Hf3NbC2N2 (Cmmm)

Hf3NbC2N2 was modelled from Hf3ZrC2N2 (Cmmm; itself made from HfN by substitution) by replacing Zr by Nb.

We optimised the atoms and lattice with plane-wave r2SCAN in our DFT code, keeping the symmetry. For comparison we relaxed it with PBEsol (our DFT code), the machine-learned potential PET-OMat-S and LDA (VASP).

Computing times, on virtual CPUs of a shared AMD EPYC server
Method | k-points | One run
r2SCAN (our DFT code) | 8×8×12 | 99 s on 1 CPU
PBEsol (our DFT code) | 8×8×12 | 61 s on 1 CPU
LDA (VASP) | 8×8×12 | not given
mBEEF (VASP) | 8×8×12 | not given
LAK (VASP) | 8×8×12 | not given
HSE06 (our DFT code) | 7×7×10 | 43 s on 8 CPUs
HISS+SOC (our DFT code) | 7×7×10 | 2.8 min on 16 CPUs
PET-OMat-S | n/a | under 1 s on 1 CPU
PBEsol+DMFT (w2dynamics) | 12×8×8 | not given
One run is the wall time to compute the 8-atom cell from scratch, at fixed geometry with those k-points, plus any analysis of its bands, orbitals and charges, which differs between methods. DMFT's k-points and times are for primitive cells, which can have fewer atoms, and one run covers its bands and all the iterations of its loop.

The formation energy's elemental references include diamond-cubic C. The density of states is a broadened average over interpolated bands, and can be 20% or more from the value at the Fermi level itself.

Formation energy (eV/atom): r2SCAN gives −1.402, PBEsol gives −1.338, PET-OMat-S gives −1.277, LDA gives −1.488
Volume per atom (Å³): r2SCAN gives 11.78, PBEsol gives 11.55, PET-OMat-S gives 11.88, LDA gives 11.36
Bulk modulus (GPa): PBEsol gives 279, PET-OMat-S gives 254
Density of states at E_F (states/eV per atom): r2SCAN gives 0.29, PBEsol gives 0.30, LDA gives 0.29
Shear modulus (GPa): PBEsol gives 195, PET-OMat-S gives 171
Debye temperature from elasticity (K): PBEsol gives 582, PET-OMat-S gives 547

It has no band gap in r2SCAN, and the states at the Fermi level are mainly Nb d and Hf d. It has none in HSE06 or HISS+SOC either. Dynamical mean-field theory (PBEsol+DMFT in w2dynamics; U = 3.1 eV and J = 0.48 eV on Nb d; a static U of 6 eV on N p) describes the paramagnet at 600 K. Such results depend on U and J, and some true Mott insulators stay metals. The paramagnet is a Fermi liquid. It has a mass enhancement of 1.1 and no large unscreened d moment.

At 0 K, PBEsol finds an imaginary vibration in a supercell of 128 atoms, which may only come from too few k-points.

The crystal is orthorhombic (Cmmm). Its primitive cell in POSCAR format:
Hf3NbC2N2
1.0
3.2271 -4.5299 0
3.2271 4.5299 0
0 0 3.2222
C N Nb Hf
2 2 1 3
Direct
0.2517 0.7483 0
0.7483 0.2517 0
0.7538 0.7538 0.5
0.2462 0.2462 0.5
0.5 0.5 0
0 0 0
0.5 0 0.5
0 0.5 0.5